Relaxed structures: Pb4Cd3SeTe6

The amount of Sn in Pb4Cd3SeTe6 was varied, by putting it in place of one Pb atom (next to 2 Se and 4 Te) in cells of 42, 28 and 14 atoms. In each cell the atoms and the lattice relaxed.

Sn substituting for Pb (next to 2 Se and 4 Te) in Pb4Cd3SeTe6 (C2/m), 8.33% Sn, relaxed in PBEsol:
42
Lattice="-7.2424 6.5915 -0.0358 7.2416 6.5907 0.0432 1.2468 -4.4013 -13.0976" pbc="T T T"
Cd 1.244 -0.009 -13.073
Cd -5.992 2.191 -13.131
Te 3.25 2.196 -12.211
Te -3.991 4.384 -12.244
Te 3.253 6.584 -12.203
Cd 5.079 -0.002 -11.297
Cd -2.156 2.189 -11.32
Cd 5.082 4.39 -11.281
Te -0.199 4.392 -10.555
Te -0.19 -0.011 -10.516
Te 7.042 2.19 -10.511
Pb 1.829 -2.212 -9.376
Pb 1.831 2.206 -9.382
Pb 1.821 6.587 -9.373
Te -3.254 2.163 -8.507
Te 3.983 4.419 -8.461
Te -3.283 6.588 -8.525
Sn -1.264 0.001 -7.455
Pb -1.258 4.391 -7.449
Pb -1.26 8.79 -7.444
Se 0.582 -2.16 -6.568
Se 0.58 2.15 -6.565
Se 0.626 6.586 -6.544
Pb 2.495 -0.004 -5.649
Pb 2.484 4.37 -5.638
Pb 2.485 8.801 -5.644
Te 4.525 2.192 -4.565
Te -2.716 4.39 -4.608
Te 4.531 6.587 -4.633
Pb -0.576 2.189 -3.713
Pb -0.571 6.586 -3.705
Pb -0.578 10.988 -3.711
Te -5.793 6.587 -2.578
Te 1.444 4.391 -2.531
Te 1.45 8.789 -2.542
Cd -3.827 4.395 -1.797
Cd 3.415 6.591 -1.786
Cd -3.83 8.784 -1.792
Te -2 2.193 -0.884
Te 5.243 4.401 -0.851
Te -1.995 6.589 -0.875
Cd 0.007 8.786 0.005

Sn substituting for Pb (next to 2 Se and 4 Te) in Pb4Cd3SeTe6 (C2/m), 12.5% Sn, relaxed in PBEsol:
28
Lattice="-7.2381 -2.2003 -0.0341 -0.0037 -8.7889 -0.0066 -1.2562 4.4037 13.0476" pbc="T T T"
Cd -0.004 -4.396 0.011
Cd -7.231 -2.199 -0.029
Te -5.236 -8.809 0.844
Te -5.238 -4.414 0.847
Cd -3.408 -6.6 1.75
Cd -3.396 -2.202 1.759
Te -1.458 -4.396 2.57
Te -1.448 0.014 2.557
Pb -6.66 -8.784 3.676
Pb -6.687 -4.397 3.676
Te -4.507 -6.558 4.552
Te -4.514 -2.221 4.559
Sn -2.531 -4.387 5.619
Pb -2.525 0.005 5.634
Se -0.671 -6.543 6.499
Se -0.666 -2.234 6.506
Pb -5.982 -6.594 7.372
Pb -6.013 -2.198 7.373
Te -3.947 -4.379 8.403
Te -3.973 -0.01 8.477
Pb -1.813 -2.195 9.337
Pb -1.821 2.204 9.33
Te -7.035 -6.591 10.46
Te -7.038 -2.196 10.468
Cd -5.086 -4.383 11.232
Cd -5.086 0.011 11.267
Te -3.253 -2.18 12.164
Te -3.249 2.23 12.167

Sn substituting for Pb (next to 2 Se and 4 Te) in Pb4Cd3SeTe6 (C2/m), 25% Sn, relaxed in PBEsol:
14
Lattice="-0.001 -4.3816 0 -7.2416 2.1891 -0.025 1.2719 0.0002 -13.0051" pbc="T T T"
Cd -5.968 2.189 -13.014
Te -3.958 -0.003 -12.154
Cd -2.13 -2.192 -11.24
Te -0.17 0.002 -10.411
Pb -5.393 -0.003 -9.323
Te -3.212 -2.19 -8.437
Sn -1.273 -0.003 -7.4
Se 0.564 -2.189 -6.533
Pb -4.759 -2.192 -5.65
Te -2.7 0 -4.612
Pb -0.563 -2.19 -3.703
Te -5.779 -2.192 -2.573
Cd -3.823 -0.001 -1.8
Te -1.993 -2.189 -0.865
